Trigonal PbHg6Se7 from first principles

PbHg6Se7 was built from PbCd6S7 (R3m; itself made from CdS by substitution) by replacing Cd by Hg, then replacing S by Se.

We optimised the atoms and lattice with plane-wave PBE in VASP, keeping the symmetry. For comparison we relaxed it with the machine-learned potential MACE-MPA-0.

Computing times, on virtual CPUs of a shared server
Method | k-points | One run
PBE (VASP) | 7×7×7 | 3.2 min on 6 CPUs
MACE-MPA-0 | n/a | under 1 s on 1 CPU
One run is the wall time to compute the 14-atom cell from scratch, at fixed geometry with those k-points, plus any analysis of its bands, orbitals and charges, which differs between methods.

A machine-learned potential finds that this structure, once disturbed, distorts and gains at least 21 meV per atom.

The crystal is trigonal (R3m). Its primitive cell in fractional coordinates:
a, b, c = 4.452, 4.452, 26.321 Å; α, β, γ = 90°, 94.85°, 120°
Se 0.932 0.966 0.898
Se 0.5067 0.2533 0.76
Se 0.0814 0.5407 0.6222
Se 0.6331 0.8166 0.4497
Se 0.2074 0.1037 0.3111
Se 0.7824 0.3912 0.1736
Se 0.3572 0.6786 0.0358
Hg 0.0018 0.0009 0.0027
Hg 0.5767 0.2883 0.865
Hg 0.1519 0.576 0.7279
Hg 0.2771 0.1386 0.4157
Hg 0.8522 0.4261 0.2782
Hg 0.4269 0.7135 0.1404
Pb 0.7132 0.8566 0.5698

Hg has 4 Se at 2.70 to 2.77 Å; Pb has 4 Se at 2.91 to 3.15 Å.

At 0 K, MACE-MPA-0 finds a vibration that is very soft or unstable.

Property | PBE | MACE-MPA-0
Formation energy (eV/atom) | −0.221 | −0.236
Volume per atom (Å³) | 32.11 | 32.40

It has no band gap in PBE.